Computed properties of LiSbO2 (Pmma)

LiSbO2 was derived from CuSbO2 (Pma2; itself made from PbO by substitution) by replacing Cu by Li.

How was it computed?
Structure relaxed by PBE+D3(BJ) in the program VASP. Also run on that structure: the hybrid HSE06 (VASP) and LAK (VASP). Relaxed separately: the machine-learned potential MACE-MPA-0+D3(BJ).

Computing times, on virtual CPUs of a shared server
Method | k-points | One run
PBE+D3(BJ) (VASP) | 6×4×5 | 46 s on 1 CPU
LAK (VASP) | 6×4×5 | 5.2 min on 2 CPUs
HSE06 (VASP) | 4×3×3 | 3.2 min on 2 CPUs
MACE-MPA-0+D3(BJ) | n/a | under 1 s on 1 CPU
One run is the wall time to compute the 8-atom cell from scratch, at fixed geometry with those k-points, plus any analysis of its bands, orbitals and charges, which differs between methods.

A machine-learned potential finds that this structure, once disturbed, distorts and gains at least 7 meV per atom. In PBE+D3(BJ), the conduction edge lies off the points of symmetry and was only roughly located, which at times puts the electron mass 10% or more off.

Where are the atoms?
The crystal is orthorhombic (Pmma). Its primitive cell in POSCAR format:
LiSbO2
1.0
4.1712 0 0
0 5.7431 0
0 0 4.2629
O Li Sb
4 2 2
Direct
0.25 0.6956 0.25
0.75 0.6253 0.75
0.25 0.3747 0.75
0.75 0.3044 0.25
0.75 0.6418 0.25
0.25 0.3582 0.25
0.25 0.749 0.75
0.75 0.251 0.75

Li has 5 O at 1.94 to 2.13 Å; Sb has 5 O at 2.15 to 2.20 Å.

What does the calculation predict?
Property | Method and value
Band gap (eV) | PBE+D3(BJ) gives 0.95, HSE06 gives 1.63, LAK gives 1.35
Formation energy (eV/atom) | PBE+D3(BJ) gives −1.645, MACE-MPA-0+D3(BJ) gives −1.762
Volume per atom (Å³) | PBE+D3(BJ) gives 12.77, MACE-MPA-0+D3(BJ) gives 13.13
Mean static permittivity | PBE+D3(BJ) gives 55.3
Harmonic-mean electron mass (m_e) | PBE+D3(BJ) gives 0.295
Harmonic-mean hole mass (m_e) | PBE+D3(BJ) gives 0.47

In PBE+D3(BJ) the gap is indirect; the valence edge is mainly O p and Sb s.

What is known of its stability?
At 0 K, PBE+D3(BJ) finds it unstable against strain.